Relaxed structures: Ag2CuIn3Sn2

Shear strain was applied to Ag2CuIn3Sn2 between [010] and [100]. The strain is the decrease of the right angle between them, in hundredths of a radian. Indices refer to the conventional cell of the ordered crystal (Pm). Only the atoms relaxed in the strained cells.

Ag2CuIn3Sn2 (Pm), +0.75% shear strain between [010] and [100], relaxed in PBE (VASP):
8
Lattice="-0.0008 -0.2011 -7.4075 4.4605 0.0168 0 -0.0212 -5.6778 0.0143" pbc="T T T"
In 2.219 -1.405 -6.846
Cu -0.011 -2.814 -6.044
In 2.218 -4.328 -5.367
Sn -0.001 -0.81 -4.255
Sn 2.235 -2.751 -2.767
Ag 2.201 -5.528 -2.31
Ag -0.003 -1.502 -1.322
In 4.436 -4.327 -0.662

Ag2CuIn3Sn2 (Pm), +1.5% shear strain between [010] and [100], relaxed in PBE (VASP):
8
Lattice="-0.0016 -0.2011 -7.4075 4.4605 0.0336 -0.0001 -0.0424 -5.6778 0.0143" pbc="T T T"
In 2.208 -1.396 -6.846
Cu 4.439 -2.78 -6.045
In 2.206 -4.318 -5.367
Sn -0.003 -0.811 -4.255
Sn 2.239 -2.743 -2.766
Ag 2.172 -5.52 -2.311
Ag -0.005 -1.502 -1.322
In 4.41 -4.311 -0.662

Ag2CuIn3Sn2 (Pm), +2.25% shear strain between [010] and [100], relaxed in PBE (VASP):
8
Lattice="-0.0025 -0.2011 -7.4075 4.4605 0.0504 -0.0001 -0.0636 -5.6778 0.0143" pbc="T T T"
In 2.197 -1.387 -6.846
Cu 4.428 -2.764 -6.045
In 2.194 -4.309 -5.367
Sn -0.004 -0.813 -4.254
Sn 2.242 -2.734 -2.764
Ag 2.143 -5.511 -2.313
Ag -0.008 -1.501 -1.321
In 4.386 -4.294 -0.663
